Monoclinic Mg3SnZn2O6 from first principles

The starting structure is that of MgZnO2 (R-3m), with 1/3 of the Zn replaced by Sn in one ordered arrangement.

How was it computed?
VASP relaxed the cell in r2SCAN, with PBE PAW potentials (O, Mg, Zn, Sn_d), a 520 eV cutoff, Gaussian smearing of 0.02 eV. That geometry also served for the hybrid HSE06 (VASP). A copy was also relaxed with PBEsol (VASP).

Computing times, on virtual CPUs of a shared Intel Xeon server
Method | k-points | One run
r2SCAN (VASP) | 8×4×8 | 4.6 min on 8 CPUs
PBEsol (VASP) | 8×4×8 | 4.6 min on 1 CPU
TPSS (VASP) | 8×4×8 | 8.2 min on 4 CPUs
HLE17 (VASP) | 8×4×8 | 6.6 min on 4 CPUs
M06-2X (VASP) | 5×2×5 | 14 min on 16 CPUs
HSE06 (VASP) | 5×3×5 | 24 min on 16 CPUs
One run is the wall time to compute the 12-atom cell from scratch, at fixed geometry with those k-points, plus any analysis of its bands, orbitals and charges, which differs between methods. Semilocal runs correct the energies, forces and stresses of HSE06 (VASP) for a coarse k-mesh, and a single run's time leaves them out.

A machine-learned potential finds that this structure, once disturbed, distorts and gains at least 60 meV per atom. Optical values are for the mean permittivity over polarisations, from direct transitions, broadened by 0.1 eV or more, and lack excitons, local fields and phonons. They have a k-mesh of their own (12×6×12), which can leave them a few per cent off. For HSE06 they come from the transitions of r2SCAN, all moved by the difference between the direct gaps, which can jump by a few tenths of an eV where that gap changes its k-point or its bands. The onset of absorption is not the band gap. In tests on known crystals, it was typically 23% too low in PBEsol and 8% too low in r2SCAN, but 9% too high with the hybrid HSE06. The HSE06 k-mesh is coarse, which can put its gap about 0.05 eV off.

What does the calculation predict?
Band gap (eV): r2SCAN gives 0.98, HSE06 gives 1.58, PBEsol gives 0.69
Formation energy (eV/atom): r2SCAN gives −2.041, PBEsol gives −1.913
Volume per atom (Å³): r2SCAN gives 10.90, PBEsol gives 10.90
Onset of strong absorption (10 per μm), in eV: r2SCAN gives 2.02, HSE06 gives 2.61, PBEsol gives 1.91

In r2SCAN the gap is indirect; the valence edge is mainly O p and Sn s. M06-2X typically makes a semiconductor's gap 2.3 eV too wide. The hybrid M06-2X in the program VASP disagrees on the band gap, giving 4.09 eV.

What is known of its stability?
At 0 K, PBEsol finds it unstable, with imaginary vibration at the zone centre (down to 53i cm⁻¹).

Where are the atoms?
The crystal is monoclinic (C2/m). Its primitive cell in extended XYZ format, in Å:
12
Lattice="0 3.0254 0 -1.5872 0 5.9379 7.3076 -1.5127 -0.0915" pbc="T T T"
O 6.473 0 1.539
O 2.517 0 0.479
O 1.555 0 3.317
O 4.166 1.513 2.529
O 3.203 1.513 5.367
O -0.752 1.513 4.308
Mg 1.184 1.513 4.852
Mg 4.536 0 0.994
Mg -0.794 0 2.969
Zn 3.595 0 3.896
Zn 2.125 1.513 1.95
Sn 0 0 0